Relaxed structures: SrAl4

In SrAl4, a fraction x of the Sr atoms was replaced by Ba. Every composition used one cell of 10 atoms with 2 of these sites, and the atoms and the lattice relaxed.

SrAl4 (Fmmm), relaxed in PBEsol (VASP) (doubtful: the k-mesh, or the interpolation on it, may be too coarse):
{"group": "Fmmm", "cell": {"a": 6.233, "b": 6.245, "c": 11.209}, "sites": [["Al", "8f", 0.25, 0.25, 0.25], ["Al", "8i", 0, 0, 0.3844], ["Sr", "4a", 0, 0, 0]]}

SrAl4 (Fmmm), relaxed in LDA (ABINIT) (doubtful: the k-mesh, or the interpolation on it, may be too coarse):
{"group": "Fmmm", "cell": {"a": 6.161, "b": 6.166, "c": 11.09}, "sites": [["Al", "8f", 0.25, 0.25, 0.25], ["Al", "8i", 0, 0, 0.3846], ["Sr", "4a", 0, 0, 0]]}

BaSrAl8 (Cmmm), relaxed in PBEsol (VASP) (doubtful: the k-mesh, or the interpolation on it, may be too coarse):
{"group": "Cmmm", "cell": {"a": 6.295, "b": 11.237, "c": 6.327}, "sites": [["Al", "4i", 0, 0.3832, 0], ["Al", "4j", 0, 0.117, 0.5], ["Al", "8m", 0.25, 0.25, 0.2507], ["Ba", "2a", 0, 0, 0], ["Sr", "2c", 0, 0.5, 0.5]]}

BaSrAl8 (Cmmm), relaxed in LDA (ABINIT) (doubtful: the k-mesh, or the interpolation on it, may be too coarse):
{"group": "Cmmm", "cell": {"a": 6.234, "b": 11.127, "c": 6.257}, "sites": [["Al", "4i", 0, 0.3832, 0], ["Al", "4j", 0, 0.1169, 0.5], ["Al", "8m", 0.25, 0.25, 0.2511], ["Ba", "2a", 0, 0, 0], ["Sr", "2c", 0, 0.5, 0.5]]}

BaAl4 (Fmmm), relaxed in PBEsol (VASP) (doubtful: the k-mesh, or the interpolation on it, may be too coarse):
{"group": "Fmmm", "cell": {"a": 6.361, "b": 6.4, "c": 11.268}, "sites": [["Al", "8f", 0.25, 0.25, 0.25], ["Al", "8i", 0, 0, 0.3819], ["Ba", "4a", 0, 0, 0]]}
